Crystal record: Hg3Sb (Pm-3m)

This crystal was derived from In3Sb (Pm-3m) by replacing In by Hg.

Method
We optimised the atoms and lattice with plane-wave LDA in GPAW, keeping the symmetry. For comparison we relaxed it with the machine-learned potential PET-OMat-S.

Computing times, on virtual CPUs of a shared server
Method | k-points | One run
LDA (GPAW) | 8×8×8 | 2.1 min on 2 CPUs
PET-OMat-S | n/a | under 1 s on 1 CPU
One run is the wall time to compute the 4-atom cell from scratch, at fixed geometry with those k-points, plus any analysis of its bands, orbitals and charges, which differs between methods.

A machine-learned potential finds that this structure, once disturbed, distorts and gains at least 134 meV per atom. The density of states is a broadened average over interpolated bands, and can be 20% or more from the value at the Fermi level itself. The Fermi velocity is from interpolated bands, which at times puts it 10 to 20% too low.

Properties
Property | LDA | PET-OMat-S
Formation energy (eV/atom) | 0.115 | 0.192
Volume per atom (Å³) | 22.83 | 25.68
Density of states at E_F (states/eV per atom) | 0.53 | n/a
Highest phonon at Γ (cm⁻¹) | 96 | 75
Mean Fermi velocity (10⁵ m/s) | 8.3 | n/a

It has no band gap in LDA, and the states at the Fermi level are mainly Hg s and Sb p. With 11×11×11 k-points in place of 8×8×8, LDA gives a density of states at E_F of 0.47 states/eV per atom and a mean Fermi velocity of 9.9 × 10⁵ m/s.

Stability
At 0 K, LDA finds a vibration that is very soft or unstable. In LDA it is unstable against its elements.

Structure
The crystal is cubic (Pm-3m). Its primitive cell in POSCAR format:
Hg3Sb
1.0
4.5034 0 0
0 4.5034 0
0 0 4.5034
Hg Sb
3 1
Direct
0.5 0.5 0
0.5 0 0.5
0 0.5 0.5
0 0 0